Relaxed structures: KLuW2O8

One point defect at a time was put into KLuW2O8: O vacancy (site 3 of 4); Lu vacancy; Lu interstitial. The perfect cell has 48 atoms. Its lattice was held, and the atoms relaxed.

A neutral O vacancy (site 3 of 4) in KLuW2O8 (C2/c), 48-atom cell, relaxed in r2SCAN:
47
Lattice="-0.4153 -5.1234 -5.6615 -0.4153 5.1234 -5.6615 10.6432 0 0.0198" pbc="T T T"
O -0.431 -0.901 -10.234
W 5.746 0.216 -10.226
W 1.068 -0.036 -9.797
O 6.642 -1.053 -9.349
O 5.464 1.617 -9.126
O 2.484 1.056 -8.646
O 1.734 -1.161 -8.301
O -0.206 0.736 -8.141
O 9.042 -1.56 -7.805
O 7.824 0.979 -7.457
W 2.884 0.023 -7.063
Lu 6.099 2.352 -7.084
Lu 0.863 -2.81 -7.03
K 6.116 -2.083 -7.01
K 0.812 3.087 -7.045
W 9.25 0.027 -6.95
O 4.527 0.642 -6.848
O 9.799 -4.154 -6.71
O 3.061 -1.623 -6.307
O 8.389 3.525 -6.281
O 7.212 -4.334 -6.042
O 5.34 4.046 -5.873
O 0.026 -1.088 -5.844
O 1.933 0.901 -5.843
O 4.524 -3.929 -5.574
O 7.914 -0.738 -5.402
O 9.833 1.153 -5.424
O 2.603 4.341 -5.312
O 6.573 1.583 -5.012
O 1.339 -3.533 -4.924
O 5.327 -0.963 -4.616
K 9.106 -2.986 -4.257
W 0.56 0.027 -4.304
Lu 3.703 -2.375 -4.21
W 6.792 -0.021 -4.167
K 3.776 2.138 -4.213
Lu 8.89 2.808 -4.212
O 2.026 -0.905 -3.875
O 0.747 1.615 -3.468
O 10.086 -0.749 -3.072
O 8.145 1.102 -3.061
O 7.39 -1.18 -2.712
O 5.444 0.729 -2.588
O 4.21 -1.673 -2.089
O 2.867 0.846 -1.744
W 8.824 -0.047 -1.586
W 4.39 -0.01 -1.327

A neutral O vacancy (site 3 of 4) in KLuW2O8 (C2/c), 48-atom cell, relaxed in PBEsol:
47
Lattice="-0.423 -5.1229 -5.6251 -0.423 5.1229 -5.6251 10.6299 0 0.0351" pbc="T T T"
O -0.444 -0.94 -10.193
W 5.727 0.223 -10.209
W 1.016 -0.02 -9.712
O 6.605 -1.039 -9.293
O 5.464 1.599 -9.069
O 2.479 1.053 -8.584
O 1.754 -1.172 -8.257
O -0.209 0.684 -8.121
O 9 -1.572 -7.752
O 7.82 1.035 -7.42
Lu 0.842 -2.786 -6.981
K 6.126 -2.095 -6.952
W 2.878 0.009 -7.013
Lu 6.096 2.351 -7.033
K 0.792 3.046 -6.998
W 9.193 0.009 -6.868
O 4.532 0.614 -6.822
O 9.777 -4.12 -6.642
O 3.05 -1.642 -6.258
O 8.339 3.523 -6.215
O 7.249 -4.3 -5.934
O 0.014 -1.081 -5.804
O 1.937 0.894 -5.774
O 5.302 4.037 -5.782
O 4.521 -3.945 -5.525
O 7.885 -0.685 -5.39
O 9.824 1.162 -5.383
O 2.591 4.378 -5.294
O 6.528 1.608 -4.96
O 1.315 -3.524 -4.897
O 5.322 -1.015 -4.586
W 0.587 0.051 -4.288
K 9.102 -2.934 -4.204
Lu 3.684 -2.373 -4.175
K 3.755 2.153 -4.163
Lu 8.874 2.795 -4.175
W 6.74 0.002 -4.105
O 2.026 -0.937 -3.833
O 0.74 1.637 -3.435
O 10.077 -0.726 -3.018
O 8.13 1.093 -3.024
O 7.373 -1.172 -2.674
O 5.414 0.689 -2.574
O 4.205 -1.701 -2.054
O 2.845 0.87 -1.743
W 8.863 -0.068 -1.591
W 4.327 -0.033 -1.296

A neutral O vacancy (site 3 of 4) in KLuW2O8 (C2/c), 48-atom cell, relaxed in r2SCAN+D3(BJ)-ATM:
47
Lattice="-0.4088 -5.1091 -5.6522 -0.4088 5.1091 -5.6522 10.585 0 0.0119" pbc="T T T"
O -0.436 -0.884 -10.225
W 5.723 0.215 -10.207
W 1.067 -0.03 -9.785
O 6.608 -1.056 -9.324
O 5.434 1.623 -9.12
O 2.478 1.056 -8.628
O 1.736 -1.16 -8.298
O -0.197 0.738 -8.132
O 9.017 -1.57 -7.793
O 7.775 0.965 -7.466
W 2.877 0.021 -7.052
Lu 6.068 2.347 -7.078
Lu 0.858 -2.795 -7.023
K 6.082 -2.08 -6.999
K 0.814 3.081 -7.034
W 9.202 0.025 -6.948
O 4.527 0.618 -6.848
O 3.039 -1.628 -6.301
O 8.334 3.502 -6.279
O 7.181 -4.318 -6.03
O 5.315 4.033 -5.858
O 0.037 -1.081 -5.83
O 1.938 0.907 -5.829
O 4.501 -3.917 -5.574
O 7.874 -0.741 -5.405
O 9.781 1.153 -5.43
O 2.59 4.328 -5.312
O 6.547 1.586 -5.008
O 1.346 -3.508 -4.914
O 5.289 -0.953 -4.62
K 9.061 -2.98 -4.259
W 0.563 0.034 -4.295
Lu 3.681 -2.372 -4.206
W 6.755 -0.02 -4.168
K 3.769 2.145 -4.204
Lu 8.842 2.798 -4.209
O 2.032 -0.887 -3.86
O 0.729 1.628 -3.468
O 10.037 -0.752 -3.073
O 8.105 1.097 -3.057
O 7.351 -1.182 -2.719
O 5.415 0.729 -2.592
O 4.195 -1.68 -2.083
O 2.839 0.837 -1.752
W 8.778 -0.053 -1.587
W 4.362 -0.013 -1.329
O 10.171 0.954 -1.045

A neutral Lu vacancy in KLuW2O8 (C2/c), 48-atom cell, spin-polarized, relaxed in r2SCAN:
{"group": "C2", "cell": {"a": 11.353, "b": 10.247, "c": 10.643, "beta": 94.3}, "sites": [["K", "2a", 0, 0.576, 0], ["K", "2b", 0, 0.0744, 0.5], ["K", "4c", 0.242, 0.178, 0.2392], ["Lu", "2b", 0, 0.6449, 0.5], ["Lu", "4c", 0.248, 0.6016, 0.2542], ["O", "4c", 0.027, 0.782, 0.6595], ["O", "4c", 0.0339, 0.2975, 0.1561], ["O", "4c", 0.0647, 0.5317, 0.2902], ["O", "4c", 0.0675, 0.0283, 0.7591], ["O", "4c", 0.0943, 0.8113, 0.9078], ["O", "4c", 0.0981, 0.2943, 0.4064], ["O", "4c", 0.1098, 0.4837, 0.5827], ["O", "4c", 0.1105, 0.988, 0.0976], ["O", "4c", 0.1419, 0.2655, 0.6659], ["O", "4c", 0.1422, 0.7602, 0.1616], ["O", "4c", 0.1521, 0.4549, 0.8444], ["O", "4c", 0.153, 0.9475, 0.3458], ["O", "4c", 0.1879, 0.7126, 0.4626], ["O", "4c", 0.2121, 0.2139, 0.9516], ["O", "4c", 0.2201, 0.4599, 0.0948], ["O", "4c", 0.2208, 0.9539, 0.5947], ["W", "4c", 0.0062, 0.3701, 0.7068], ["W", "4c", 0.0075, 0.8817, 0.2085], ["W", "4c", 0.2352, 0.8901, 0.0478], ["W", "4c", 0.2408, 0.3719, 0.5441]]}

A neutral Lu vacancy in KLuW2O8 (C2/c), 48-atom cell, spin-polarized, relaxed in PBEsol:
{"group": "C2", "cell": {"a": 11.282, "b": 10.246, "c": 10.63, "beta": 94.49}, "sites": [["K", "2a", 0, 0.579, 0], ["K", "2b", 0, 0.0766, 0.5], ["K", "4c", 0.2415, 0.1758, 0.2386], ["Lu", "2b", 0, 0.6439, 0.5], ["Lu", "4c", 0.2474, 0.6019, 0.2548], ["O", "4c", 0.0285, 0.781, 0.66], ["O", "4c", 0.0349, 0.2977, 0.1562], ["O", "4c", 0.0655, 0.5331, 0.2914], ["O", "4c", 0.0682, 0.03, 0.7585], ["O", "4c", 0.0955, 0.8144, 0.9092], ["O", "4c", 0.0997, 0.2963, 0.4071], ["O", "4c", 0.1114, 0.4844, 0.5849], ["O", "4c", 0.1117, 0.9875, 0.0997], ["O", "4c", 0.14, 0.7584, 0.1628], ["O", "4c", 0.1411, 0.2646, 0.664], ["O", "4c", 0.1498, 0.4525, 0.8435], ["O", "4c", 0.1508, 0.9454, 0.3454], ["O", "4c", 0.1869, 0.7112, 0.4621], ["O", "4c", 0.2139, 0.2134, 0.9486], ["O", "4c", 0.2185, 0.4605, 0.0947], ["O", "4c", 0.2192, 0.9544, 0.5947], ["W", "4c", 0.0068, 0.3729, 0.7075], ["W", "4c", 0.0078, 0.8832, 0.2101], ["W", "4c", 0.2357, 0.8873, 0.0466], ["W", "4c", 0.2405, 0.3706, 0.5428]]}

A neutral Lu vacancy in KLuW2O8 (C2/c), 48-atom cell, spin-polarized, relaxed in r2SCAN+D3(BJ)-ATM:
{"group": "C2", "cell": {"a": 11.334, "b": 10.218, "c": 10.585, "beta": 94.2}, "sites": [["K", "2a", 0, 0.5769, 0], ["K", "2b", 0, 0.0742, 0.5], ["K", "4c", 0.2429, 0.1779, 0.2395], ["Lu", "2b", 0, 0.6444, 0.5], ["Lu", "4c", 0.2478, 0.602, 0.255], ["O", "4c", 0.0277, 0.7834, 0.6584], ["O", "4c", 0.0345, 0.2977, 0.1543], ["O", "4c", 0.0643, 0.5325, 0.2903], ["O", "4c", 0.0671, 0.03, 0.7598], ["O", "4c", 0.0946, 0.8113, 0.9077], ["O", "4c", 0.0984, 0.2938, 0.4058], ["O", "4c", 0.1103, 0.4835, 0.5828], ["O", "4c", 0.1111, 0.9889, 0.0971], ["O", "4c", 0.1412, 0.2652, 0.6659], ["O", "4c", 0.1419, 0.7604, 0.1614], ["O", "4c", 0.1513, 0.4546, 0.8447], ["O", "4c", 0.1527, 0.9479, 0.346], ["O", "4c", 0.1882, 0.711, 0.4612], ["O", "4c", 0.2119, 0.2129, 0.952], ["O", "4c", 0.2195, 0.4594, 0.0961], ["O", "4c", 0.2199, 0.9519, 0.5961], ["W", "4c", 0.006, 0.3704, 0.7078], ["W", "4c", 0.0075, 0.8826, 0.2088], ["W", "4c", 0.2354, 0.8897, 0.0472], ["W", "4c", 0.2409, 0.3713, 0.5439]]}

A neutral Lu interstitial in KLuW2O8 (C2/c), 48-atom cell, relaxed in r2SCAN:
49
Lattice="-0.4153 -5.1234 -5.6615 -0.4153 5.1234 -5.6615 10.6432 0 0.0198" pbc="T T T"
W 5.479 0.002 -10.043
W 1.102 -0.148 -9.736
O 6.958 -0.872 -9.5
O 5.528 1.647 -9.229
O 4.372 -0.722 -8.73
O 2.392 1.118 -8.641
O 1.636 -1.182 -8.268
O -0.303 0.81 -8.314
O 9.192 -1.584 -7.761
O 7.794 1.042 -7.553
W 3.167 -0.088 -7.203
K 6.106 -2.11 -7.104
Lu 6.111 2.399 -7.093
Lu 0.794 -2.799 -7.02
W 9.11 0.012 -6.913
O 4.514 0.976 -6.678
K 1.156 2.92 -6.693
O 9.735 -4.118 -6.556
O 8.508 3.504 -6.357
O 3.18 -1.698 -6.347
O 7.137 -4.473 -5.995
O 2.008 0.63 -5.835
O 5.261 3.975 -5.794
O 9.932 1.138 -5.554
O 4.493 -4.008 -5.526
O -0.047 -1.325 -5.543
O 7.883 -0.579 -5.466
O 2.66 4.315 -5.302
O 1.382 -3.638 -5.029
O 6.705 1.741 -4.951
O 5.353 -0.897 -4.639
O 0.071 4.086 -4.615
K 8.326 -2.938 -4.494
W 0.731 0.241 -4.48
Lu 3.783 -2.354 -4.223
K 3.798 2.098 -4.212
Lu 8.936 2.801 -4.24
W 6.755 0.114 -4.118
O 1.97 -1.12 -3.75
Lu 0.344 -2.445 -3.635
O 0.747 1.691 -3.449
O 10.096 -0.629 -3.017
O 8.17 1.186 -2.967
O 7.38 -1.105 -2.708
O 5.444 0.768 -2.576
O 4.267 -1.636 -2.124
O 2.837 0.83 -1.781
W 8.817 -0.013 -1.545
W 4.351 0.003 -1.331
